Relaxed structures: VSe

A uniaxial stress strained VSe along [0001]. Positive strain is tensile. The atoms and the rest of the lattice relaxed, so that the only stress is the imposed one.

VSe (P63/mmc), spin-polarized, not the ground state, relaxed in r2SCAN-L (VASP):
{"group": "P6_3/mmc", "cell": {"a": 3.798, "c": 6.053}, "sites": [["Se", "2c", "1/3", "2/3", 0.25], ["V", "2a", 0, 0, 0]]}

VSe (P63/mmc), spin-polarized, not the ground state, relaxed in BLYP (SIESTA):
{"group": "P6_3/mmc", "cell": {"a": 3.877, "c": 6.225}, "sites": [["Se", "2c", "1/3", "2/3", 0.25], ["V", "2a", 0, 0, 0]]}

VSe (P63/mmc), -2% uniaxial strain along [0001], spin-polarized, not the ground state, relaxed in r2SCAN (our DFT code):
{"group": "P6_3/mmc", "cell": {"a": 3.808, "c": 6.075}, "sites": [["Se", "2c", "1/3", "2/3", 0.25], ["V", "2a", 0, 0, 0]]}

VSe (P63/mmc), -2% uniaxial strain along [0001], spin-polarized, not the ground state, relaxed in PBEsol (our DFT code):
{"group": "P6_3/mmc", "cell": {"a": 3.689, "c": 5.636}, "sites": [["Se", "2c", "1/3", "2/3", 0.25], ["V", "2a", 0, 0, 0]]}

VSe (P63/mmc), -2% uniaxial strain along [0001], spin-polarized, not the ground state, relaxed in r2SCAN-L (VASP):
{"group": "P6_3/mmc", "cell": {"a": 3.809, "c": 5.926}, "sites": [["Se", "2c", "1/3", "2/3", 0.25], ["V", "2a", 0, 0, 0]]}

VSe (P63/mmc), -2% uniaxial strain along [0001], spin-polarized, not the ground state, relaxed in HSE06 (our DFT code):
{"group": "P6_3/mmc", "cell": {"a": 3.813, "c": 6.116}, "sites": [["Se", "2c", "1/3", "2/3", 0.25], ["V", "2a", 0, 0, 0]]}

VSe (P63/mmc), -1% uniaxial strain along [0001], spin-polarized, not the ground state, relaxed in r2SCAN (our DFT code):
{"group": "P6_3/mmc", "cell": {"a": 3.799, "c": 6.137}, "sites": [["Se", "2c", "1/3", "2/3", 0.25], ["V", "2a", 0, 0, 0]]}

VSe (P63/mmc), -1% uniaxial strain along [0001], spin-polarized, not the ground state, relaxed in PBEsol (our DFT code):
{"group": "P6_3/mmc", "cell": {"a": 3.673, "c": 5.694}, "sites": [["Se", "2c", "1/3", "2/3", 0.25], ["V", "2a", 0, 0, 0]]}

VSe (P63/mmc), -1% uniaxial strain along [0001], spin-polarized, not the ground state, relaxed in r2SCAN-L (VASP):
{"group": "P6_3/mmc", "cell": {"a": 3.805, "c": 5.987}, "sites": [["Se", "2c", "1/3", "2/3", 0.25], ["V", "2a", 0, 0, 0]]}

VSe (P63/mmc), -1% uniaxial strain along [0001], spin-polarized, not the ground state, relaxed in HSE06 (our DFT code):
{"group": "P6_3/mmc", "cell": {"a": 3.802, "c": 6.179}, "sites": [["Se", "2c", "1/3", "2/3", 0.25], ["V", "2a", 0, 0, 0]]}

VSe (P63/mmc), +1% uniaxial strain along [0001], spin-polarized, not the ground state, relaxed in r2SCAN (our DFT code):
{"group": "P6_3/mmc", "cell": {"a": 3.779, "c": 6.261}, "sites": [["Se", "2c", "1/3", "2/3", 0.25], ["V", "2a", 0, 0, 0]]}

VSe (P63/mmc), +1% uniaxial strain along [0001], spin-polarized, not the ground state, relaxed in PBEsol (our DFT code):
{"group": "P6_3/mmc", "cell": {"a": 3.638, "c": 5.809}, "sites": [["Se", "2c", "1/3", "2/3", 0.25], ["V", "2a", 0, 0, 0]]}

VSe (P63/mmc), +1% uniaxial strain along [0001], spin-polarized, not the ground state, relaxed in r2SCAN-L (VASP):
{"group": "P6_3/mmc", "cell": {"a": 3.791, "c": 6.108}, "sites": [["Se", "2c", "1/3", "2/3", 0.25], ["V", "2a", 0, 0, 0]]}

VSe (P63/mmc), +1% uniaxial strain along [0001], spin-polarized, not the ground state, relaxed in HSE06 (our DFT code):
{"group": "P6_3/mmc", "cell": {"a": 3.781, "c": 6.304}, "sites": [["Se", "2c", "1/3", "2/3", 0.25], ["V", "2a", 0, 0, 0]]}

VSe (P63/mmc), +2% uniaxial strain along [0001], spin-polarized, not the ground state, relaxed in r2SCAN (our DFT code):
{"group": "P6_3/mmc", "cell": {"a": 3.768, "c": 6.323}, "sites": [["Se", "2c", "1/3", "2/3", 0.25], ["V", "2a", 0, 0, 0]]}

VSe (P63/mmc), +2% uniaxial strain along [0001], spin-polarized, not the ground state, relaxed in PBEsol (our DFT code):
{"group": "P6_3/mmc", "cell": {"a": 3.619, "c": 5.866}, "sites": [["Se", "2c", "1/3", "2/3", 0.25], ["V", "2a", 0, 0, 0]]}

VSe (P63/mmc), +2% uniaxial strain along [0001], spin-polarized, not the ground state, relaxed in r2SCAN-L (VASP):
{"group": "P6_3/mmc", "cell": {"a": 3.784, "c": 6.168}, "sites": [["Se", "2c", "1/3", "2/3", 0.25], ["V", "2a", 0, 0, 0]]}

VSe (P63/mmc), +2% uniaxial strain along [0001], spin-polarized, not the ground state, relaxed in HSE06 (our DFT code):
{"group": "P6_3/mmc", "cell": {"a": 3.771, "c": 6.366}, "sites": [["Se", "2c", "1/3", "2/3", 0.25], ["V", "2a", 0, 0, 0]]}

VSe (P63/mmc), +2% uniaxial strain along [0001], spin-polarized, not the ground state, relaxed in BLYP (SIESTA):
{"group": "P6_3/mmc", "cell": {"a": 3.862, "c": 6.352}, "sites": [["Se", "2c", "1/3", "2/3", 0.25], ["V", "2a", 0, 0, 0]]}

VSe (P63/mmc), +2% uniaxial strain along [0001], other dimensions held, spin-polarized, not the ground state, relaxed in r2SCAN (our DFT code):
{"group": "P6_3/mmc", "cell": {"a": 3.789, "c": 6.323}, "sites": [["Se", "2c", "1/3", "2/3", 0.25], ["V", "2a", 0, 0, 0]]}

VSe (P63/mmc), +2% uniaxial strain along [0001], other dimensions held, spin-polarized, not the ground state, relaxed in PBEsol (our DFT code):
{"group": "P6_3/mmc", "cell": {"a": 3.657, "c": 5.866}, "sites": [["Se", "2c", "1/3", "2/3", 0.25], ["V", "2a", 0, 0, 0]]}

VSe (P63/mmc), +2% uniaxial strain along [0001], other dimensions held, spin-polarized, not the ground state, relaxed in r2SCAN-L (VASP):
{"group": "P6_3/mmc", "cell": {"a": 3.799, "c": 6.168}, "sites": [["Se", "2c", "1/3", "2/3", 0.25], ["V", "2a", 0, 0, 0]]}

VSe (P63/mmc), +2% uniaxial strain along [0001], other dimensions held, spin-polarized, not the ground state, relaxed in HSE06 (our DFT code):
{"group": "P6_3/mmc", "cell": {"a": 3.791, "c": 6.366}, "sites": [["Se", "2c", "1/3", "2/3", 0.25], ["V", "2a", 0, 0, 0]]}
